Relaxed structures: Ni6Ge2Si

In Ni6Ge2Si, every Ni atom was replaced by Ru, Pd or Ir. Each began in the structure of Ni6Ge2Si, and the atoms and the lattice relaxed within its symmetry.

Ni6Ge2Si (P-62m), relaxed in rMS-RPBEl (VASP):
{"group": "P-62m", "cell": {"a": 6.437, "c": 2.858}, "sites": [["Ge", "2c", "1/3", "2/3", 0], ["Ni", "3f", 0, 0.2782, 0], ["Ni", "3g", 0, 0.627, 0.5], ["Si", "1b", 0, 0, 0.5]]}

Ru6Ge2Si (P-62m), relaxed in rMS-RPBEl (VASP):
{"group": "P-62m", "cell": {"a": 7.106, "c": 2.777}, "sites": [["Ge", "2c", "1/3", "2/3", 0], ["Ru", "3f", 0, 0.2952, 0], ["Ru", "3g", 0, 0.6402, 0.5], ["Si", "1b", 0, 0, 0.5]]}

Pd6Ge2Si (P-62m), relaxed in PBEsol (our DFT code):
{"group": "P-62m", "cell": {"a": 6.604, "c": 3.432}, "sites": [["Ge", "2c", "1/3", "2/3", 0], ["Pd", "3f", 0, 0.259, 0], ["Pd", "3g", 0, 0.6093, 0.5], ["Si", "1b", 0, 0, 0.5]]}

Pd6Ge2Si (P-62m), relaxed in rMS-RPBEl (VASP):
{"group": "P-62m", "cell": {"a": 6.604, "c": 3.476}, "sites": [["Ge", "2c", "1/3", "2/3", 0], ["Pd", "3f", 0, 0.258, 0], ["Pd", "3g", 0, 0.6092, 0.5], ["Si", "1b", 0, 0, 0.5]]}

Ir6Ge2Si (P-62m), unstable to distortion according to a learned potential, relaxed in r2SCAN (VASP):
{"group": "P-62m", "cell": {"a": 7.245, "c": 2.776}, "sites": [["Ge", "2c", "1/3", "2/3", 0], ["Ir", "3f", 0, 0.2819, 0], ["Ir", "3g", 0, 0.6269, 0.5], ["Si", "1b", 0, 0, 0.5]]}

Ir6Ge2Si (P-62m), unstable to distortion according to a learned potential, relaxed in rMS-RPBEl (VASP):
{"group": "P-62m", "cell": {"a": 7.224, "c": 2.756}, "sites": [["Ge", "2c", "1/3", "2/3", 0], ["Ir", "3f", 0, 0.2862, 0], ["Ir", "3g", 0, 0.6311, 0.5], ["Si", "1b", 0, 0, 0.5]]}

Ir6Ge2Si (P-62m), held on the lattice of Ni6Ge2Si, relaxed in PBEsol (our DFT code):
{"group": "P-62m", "cell": {"a": 6.407, "c": 2.857}, "sites": [["Ge", "2c", "1/3", "2/3", 0], ["Ir", "3f", 0, 0.2763, 0], ["Ir", "3g", 0, 0.6209, 0.5], ["Si", "1b", 0, 0, 0.5]]}

Ir6Ge2Si (P-62m), held on the lattice of Ni6Ge2Si, relaxed in rMS-RPBEl (VASP):
{"group": "P-62m", "cell": {"a": 6.438, "c": 2.857}, "sites": [["Ge", "2c", "1/3", "2/3", 0], ["Ir", "3f", 0, 0.2821, 0], ["Ir", "3g", 0, 0.6257, 0.5], ["Si", "1b", 0, 0, 0.5]]}
